Crystal record: V8Ir (I4/mmm)

The starting structure is a calculated one from the Alexandria database (agm005548635).

Method
Our DFT code relaxed the cell in r2SCAN, with our DFT code's soft PAW datasets, plane waves to 500 eV, Gaussian smearing of 0.1 eV. That geometry also served for the hybrid HSE06 (our DFT code). A copy was also relaxed with PBEsol (our DFT code) and the machine-learned potential SevenNet-l3i5.

Computing times, on virtual CPUs of a shared AMD EPYC server
Method | k-points | One run
r2SCAN (our DFT code) | 11×11×11 | 72 s on 2 CPUs
PBEsol (our DFT code) | 11×11×11 | 80 s on 1 CPU
r2SCAN+SOC (our DFT code) | 11×11×11 | 2.6 min on 4 CPUs
HSE06 (our DFT code) | 10×10×10 | 3.5 min on 16 CPUs
SevenNet-l3i5 | n/a | under 1 s on 1 CPU
One run is the wall time to compute the 9-atom cell from scratch, at fixed geometry with those k-points, plus any analysis of its bands, orbitals and charges, which differs between methods.

HSE06 tends to make a metal's bands too wide and its moments too large, so a GGA is often nearer to measurement. The density of states is a broadened average over interpolated bands, and can be 20% or more from the value at the Fermi level itself.

Structure
{"space_group": "I4/mmm (No. 139)", "abc_angstrom": [8.952, 8.952, 2.972], "angles": [90, 90, 90], "sites": [["V", "8h", 0.331, 0.331, 0], ["V", "8i", 0, 0.3342, 0], ["Ir", "2a", 0, 0, 0]]}

Stability
At 0 K, PBEsol finds no imaginary vibration at the zone centre, though SevenNet-l3i5 finds it unstable, with imaginary vibration in a supercell of 18 atoms (down to 61i cm⁻¹).

Properties
Formation energy (eV/atom): r2SCAN gives −0.256, PBEsol gives −0.230, SevenNet-l3i5 gives −0.141
Volume per atom (Å³): r2SCAN gives 13.23, PBEsol gives 12.96, SevenNet-l3i5 gives 13.84
Bulk modulus (GPa): PBEsol gives 224, SevenNet-l3i5 gives 186
Density of states at E_F (states/eV per atom): r2SCAN gives 1.09, HSE06 gives 0.86, PBEsol gives 1.08
Shear modulus (GPa): PBEsol gives 64, SevenNet-l3i5 gives 48
Debye temperature from elasticity (K): PBEsol gives 392, SevenNet-l3i5 gives 343

It has no band gap in r2SCAN, and the states at the Fermi level are mainly V d. It has none in HSE06 either. r2SCAN in the program GPAW has no result, as it didn't converge within the allowed steps.